Relaxed structures: Cd3Zn2S4Te

One point defect at a time was put into Cd3Zn2S4Te: Zn vacancy (next to 2 S and 2 Te); Te-on-Zn antisite (next to 4 S); Cd vacancy (site 3 of 3). The perfect cell has 30 atoms. Its lattice was held, and the atoms relaxed.

Cd3Zn2S4Te (Imm2), relaxed in r2SCAN:
{"group": "Imm2", "cell": {"a": 4.091, "b": 4.131, "c": 29.197}, "sites": [["Cd", "2b", 0, 0.5, 0.1971], ["Cd", "2b", 0, 0.5, 0.5944], ["Cd", "2b", 0, 0.5, 0.9921], ["S", "2a", 0, 0, 0.146], ["S", "2a", 0, 0, 0.3584], ["S", "2a", 0, 0, 0.5437], ["S", "2a", 0, 0, 0.9413], ["Te", "2a", 0, 0, 0.7615], ["Zn", "2b", 0, 0.5, 0.3997], ["Zn", "2b", 0, 0.5, 0.8158]]}

Cd3Zn2S4Te (Imm2), relaxed in r2SCAN+D4:
{"group": "Imm2", "cell": {"a": 4.075, "b": 4.118, "c": 29.067}, "sites": [["Cd", "2a", 0, 0, 0.197], ["Cd", "2a", 0, 0, 0.5943], ["Cd", "2a", 0, 0, 0.992], ["S", "2b", 0, 0.5, 0.146], ["S", "2b", 0, 0.5, 0.3585], ["S", "2b", 0, 0.5, 0.5436], ["S", "2b", 0, 0.5, 0.9413], ["Te", "2b", 0, 0.5, 0.7616], ["Zn", "2a", 0, 0, 0.3997], ["Zn", "2a", 0, 0, 0.8159]]}

A neutral Zn vacancy (next to 2 S and 2 Te) in Cd3Zn2S4Te (Imm2), 30-atom cell, relaxed in r2SCAN:
29
Lattice="4.0909 -4.1307 0 -8.1818 -4.1307 0 -2.0455 2.0654 -14.5985" pbc="T T T"
S -8.182 -2.065 -13.362
S -4.125 -2.07 -13.325
S 0.034 -2.061 -13.325
Cd -4.178 -4.154 -11.88
Cd -8.094 -4.107 -11.88
Cd -4.091 0 -11.861
S -2.106 -4.137 -10.423
S -1.985 0.007 -10.423
S -6.136 -4.131 -10.236
Cd -2.045 -2.065 -8.972
Cd 1.915 -2.14 -8.842
Cd -6.006 -1.991 -8.842
Te -4.091 -6.196 -7.017
Te -0.115 -2.742 -7
Te -3.976 -1.388 -7
Zn -4.116 -4.38 -5.09
Zn -8.157 -3.882 -5.09
S 2.104 -4.159 -4.18
S -2.104 -4.102 -4.18
S -6.136 -4.131 -4.06
Zn -2.045 -2.065 -3.008
Zn -2.027 -6.058 -2.902
Zn 2.027 -2.204 -2.902
S -4.091 -6.196 -1.703
S -0.004 -2.112 -1.723
S -4.086 -2.018 -1.723
Cd -4.096 -4.094 -0.282
Cd 0.005 -0.037 -0.282
Cd 0 -4.131 -0.188

A neutral Zn vacancy (next to 2 S and 2 Te) in Cd3Zn2S4Te (Imm2), 30-atom cell, relaxed in PBEsol:
29
Lattice="4.058 -4.098 0 -8.116 -4.098 0 -2.029 2.049 -14.4683" pbc="T T T"
S -4.089 -2.056 -13.202
S -8.116 -2.049 -13.236
S 0.031 -2.042 -13.202
Cd -8.035 -4.073 -11.76
Cd -4.139 -4.123 -11.76
Cd -4.058 0 -11.75
S -2.082 -4.105 -10.315
S -1.976 0.007 -10.315
S -6.087 -4.098 -10.137
Cd -2.029 -2.049 -8.876
Cd 1.873 -2.121 -8.75
Cd -5.931 -1.977 -8.75
Te -4.058 -6.147 -6.975
Te -0.127 -2.709 -6.899
Te -3.931 -1.389 -6.899
Zn -4.078 -4.325 -5.077
Zn -8.096 -3.871 -5.077
S -2.06 -4.066 -4.177
S 2.06 -4.13 -4.177
S -6.087 -4.098 -4.033
Zn -2.029 -2.049 -2.988
Zn -2.017 -6.012 -2.894
Zn 2.017 -2.184 -2.894
S -4.058 -6.147 -1.69
S -0.004 -2.091 -1.712
S -4.054 -2.007 -1.712
Cd -4.062 -4.064 -0.272
Cd 0.004 -0.034 -0.272
Cd 0 -4.098 -0.19

A neutral Zn vacancy (next to 2 S and 2 Te) in Cd3Zn2S4Te (Imm2), 30-atom cell, relaxed in r2SCAN+D4:
29
Lattice="4.0752 -4.1183 0 -8.1504 -4.1183 0 -2.0376 2.0592 -14.5333" pbc="T T T"
S -8.15 -2.059 -13.303
S -4.109 -2.064 -13.264
S 0.034 -2.054 -13.264
Cd -8.064 -4.093 -11.823
Cd -4.161 -4.143 -11.823
Cd -4.075 0 -11.805
S -2.096 -4.123 -10.367
S -1.979 0.004 -10.367
S -6.113 -4.118 -10.185
Cd -2.038 -2.059 -8.914
Cd 1.895 -2.132 -8.796
Cd -5.97 -1.986 -8.796
Te -4.075 -6.177 -6.993
Te -0.115 -2.73 -6.939
Te -3.96 -1.388 -6.939
Zn -4.096 -4.355 -5.083
Zn -8.129 -3.882 -5.083
S -2.087 -4.089 -4.171
S 2.087 -4.148 -4.171
S -6.113 -4.118 -4.051
Zn -2.038 -2.059 -3
Zn -2.02 -6.042 -2.9
Zn 2.02 -2.195 -2.9
S -4.075 -6.177 -1.702
S -0.005 -2.105 -1.72
S -4.07 -2.013 -1.72
Cd -4.079 -4.083 -0.285
Cd 0.004 -0.036 -0.285
Cd 0 -4.118 -0.19

A neutral Te-on-Zn antisite (next to 4 S) in Cd3Zn2S4Te (Imm2), 30-atom cell, relaxed in r2SCAN:
30
Lattice="4.0909 -4.1307 0 -8.1818 -4.1307 0 -2.0455 2.0654 -14.5985" pbc="T T T"
S -8.276 -2.068 -13.262
S -0.118 -2.038 -13.256
S -4.142 -2.07 -13.213
Cd -4.141 -4.139 -11.786
Cd -4.143 0.022 -11.809
Cd -0.034 0.008 -11.802
S -6.188 -4.135 -10.314
S -2.088 -4.115 -10.311
S -2.087 0.008 -10.335
Cd -6.154 -2.062 -8.873
Cd 2.033 -2.077 -8.873
Cd -2.015 -2.04 -8.855
Te -4.111 -6.18 -7.015
Te 0.024 -2.074 -6.972
Te -4.09 -2.019 -7.041
Zn -4.078 -4.087 -5.489
Zn -0.101 -4.133 -5.406
Zn -0.063 0.019 -5.445
S -6.137 -3.831 -4.292
S -2.118 -0.299 -4.266
S -2.109 -4.123 -4.162
Te -5.478 -6.198 -3.216
Zn -1.943 -6.086 -2.911
Zn -2.177 -2.169 -2.824
S -4.142 -2.062 -1.61
S -0.281 -2.08 -1.627
S -3.746 -6.193 -1.413
Cd -0.096 -4.072 -0.192
Cd -0.128 -0.162 -0.115
Cd -4.153 -4.03 -0.05

A neutral Te-on-Zn antisite (next to 4 S) in Cd3Zn2S4Te (Imm2), 30-atom cell, relaxed in PBEsol:
30
Lattice="4.058 -4.098 0 -8.116 -4.098 0 -2.029 2.049 -14.4683" pbc="T T T"
S -8.217 -2.052 -13.14
S -4.105 -2.048 -13.1
S -0.115 -2.026 -13.144
Cd -4.104 -4.103 -11.685
Cd -4.112 0.023 -11.701
Cd -0.03 0.004 -11.699
S -6.134 -4.1 -10.225
S -2.072 -4.079 -10.218
S -2.068 0.003 -10.247
Cd 2.023 -2.062 -8.805
Cd -6.103 -2.046 -8.798
Cd -2.001 -2.022 -8.774
Te -4.078 -6.131 -6.955
Te -4.06 -2.006 -6.975
Te 0.029 -2.05 -6.917
Zn -4.056 -4.062 -5.428
Zn -0.117 -4.094 -5.361
Zn -0.075 0.025 -5.385
S -6.102 -3.799 -4.253
S -2.117 -0.303 -4.231
S -2.102 -4.088 -4.117
Te -5.428 -6.155 -3.202
Zn -1.929 -6.038 -2.872
Zn -2.155 -2.152 -2.783
S -0.223 -2.062 -1.654
S -4.104 -2.042 -1.577
S -3.712 -6.149 -1.379
Cd -0.096 -4.024 -0.191
Cd -0.129 -0.171 -0.122
Cd -4.127 -4.006 -0.044

A neutral Te-on-Zn antisite (next to 4 S) in Cd3Zn2S4Te (Imm2), 30-atom cell, relaxed in r2SCAN+D4:
30
Lattice="4.0752 -4.1183 0 -8.1504 -4.1183 0 -2.0376 2.0592 -14.5333" pbc="T T T"
S -8.249 -2.065 -13.202
S -4.12 -2.061 -13.158
S -0.115 -2.033 -13.205
Cd -4.126 0.024 -11.759
Cd -0.032 0.003 -11.751
Cd -4.124 -4.126 -11.739
S -6.161 -4.122 -10.267
S -2.08 -4.102 -10.267
S -2.078 0.006 -10.289
Cd -6.128 -2.055 -8.835
Cd 2.029 -2.072 -8.835
Cd -2.005 -2.035 -8.815
Te -4.094 -6.165 -6.98
Te -4.074 -2.01 -7.006
Te 0.026 -2.065 -6.938
Zn -4.072 -4.075 -5.465
Zn -0.106 -4.116 -5.377
Zn -0.069 0.018 -5.41
S -6.121 -3.822 -4.266
S -2.119 -0.293 -4.24
S -2.109 -4.111 -4.145
Te -5.453 -6.178 -3.189
Zn -1.936 -6.065 -2.897
Zn -2.174 -2.165 -2.816
S -4.126 -2.057 -1.601
S -0.268 -2.075 -1.645
S -3.72 -6.174 -1.391
Cd -0.093 -4.055 -0.201
Cd -0.125 -0.168 -0.127
Cd -4.14 -4.017 -0.045

A neutral Cd vacancy (site 3 of 3) in Cd3Zn2S4Te (Imm2), 30-atom cell, relaxed in r2SCAN:
29
Lattice="4.0909 -4.1307 0 -8.1818 -4.1307 0 -2.0455 2.0654 -14.5985" pbc="T T T"
S -3.98 -2.067 -13.398
S -0.111 -2.064 -13.398
S -8.182 -2.065 -13.339
Cd -4.088 -4.07 -11.955
Cd -0.002 -0.06 -11.955
Cd -4.091 0 -12.018
S -6.136 -4.131 -10.355
S -2.037 -4.137 -10.364
S -2.054 0.007 -10.364
Cd -6.136 -2.062 -8.93
Cd -2.045 -2.065 -8.95
Cd 2.045 -2.069 -8.93
Te -4.091 -6.196 -6.955
Te -4.083 -2.066 -6.957
Te -0.007 -2.065 -6.957
Zn -4.09 -4.13 -5.287
Zn 0 -4.131 -5.283
Zn -0.001 -0.001 -5.287
S -6.136 -4.131 -4.111
S -2.049 -4.138 -4.117
S 2.049 -4.123 -4.117
Zn -2.002 -6.189 -2.806
Zn -2.045 -2.065 -2.775
Zn 2.002 -2.073 -2.806
S -4.091 -6.196 -1.686
S -0.007 -2.107 -1.679
S -4.084 -2.024 -1.679
Cd -4.01 -4.067 -0.2
Cd -0.08 -0.064 -0.2

A neutral Cd vacancy (site 3 of 3) in Cd3Zn2S4Te (Imm2), 30-atom cell, relaxed in PBEsol:
29
Lattice="4.058 -4.098 0 -8.116 -4.098 0 -2.029 2.049 -14.4683" pbc="T T T"
S -0.142 -2.05 -13.303
S -3.916 -2.048 -13.303
S -8.116 -2.049 -13.213
Cd -4.059 -4.025 -11.854
Cd 0.001 -0.073 -11.854
Cd -4.058 0 -11.923
S -6.087 -4.098 -10.272
S -2.018 -4.104 -10.285
S -2.041 0.006 -10.285
Cd 2.031 -2.055 -8.858
Cd -6.089 -2.043 -8.858
Cd -2.029 -2.049 -8.878
Te -4.058 -6.147 -6.901
Te -4.051 -2.05 -6.906
Te -0.007 -2.048 -6.906
Zn -4.057 -4.097 -5.244
Zn 0 -4.098 -5.241
Zn -0.001 -0.001 -5.244
S -6.087 -4.098 -4.067
S -2.032 -4.103 -4.072
S 2.032 -4.093 -4.072
Zn -1.982 -6.142 -2.771
Zn 1.982 -2.054 -2.771
Zn -2.029 -2.049 -2.74
S -4.058 -6.147 -1.656
S -0.008 -2.107 -1.631
S -4.05 -1.991 -1.631
Cd -3.977 -4.037 -0.183
Cd -0.081 -0.061 -0.183

A neutral Cd vacancy (site 3 of 3) in Cd3Zn2S4Te (Imm2), 30-atom cell, relaxed in r2SCAN+D4:
29
Lattice="4.0752 -4.1183 0 -8.1504 -4.1183 0 -2.0376 2.0592 -14.5333" pbc="T T T"
S -3.935 -2.059 -13.365
S -0.14 -2.059 -13.365
S -8.15 -2.059 -13.28
Cd -4.075 0 -11.984
Cd -4.07 -4.048 -11.912
Cd -0.005 -0.07 -11.912
S -6.113 -4.118 -10.319
S -2.024 -4.125 -10.325
S -2.051 0.007 -10.325
Cd -6.114 -2.056 -8.894
Cd -2.038 -2.059 -8.913
Cd 2.039 -2.063 -8.894
Te -4.075 -6.177 -6.921
Te -4.069 -2.06 -6.924
Te -0.006 -2.058 -6.924
Zn -4.077 -4.117 -5.259
Zn 0 -4.118 -5.255
Zn 0.002 -0.001 -5.259
S -6.113 -4.118 -4.08
S -2.043 -4.123 -4.091
S 2.043 -4.114 -4.091
Zn -1.991 -6.167 -2.783
Zn -2.038 -2.059 -2.751
Zn 1.991 -2.07 -2.783
S -4.075 -6.177 -1.672
S -0.007 -2.122 -1.651
S -4.068 -1.996 -1.651
Cd -3.991 -4.05 -0.197
Cd -0.084 -0.068 -0.197
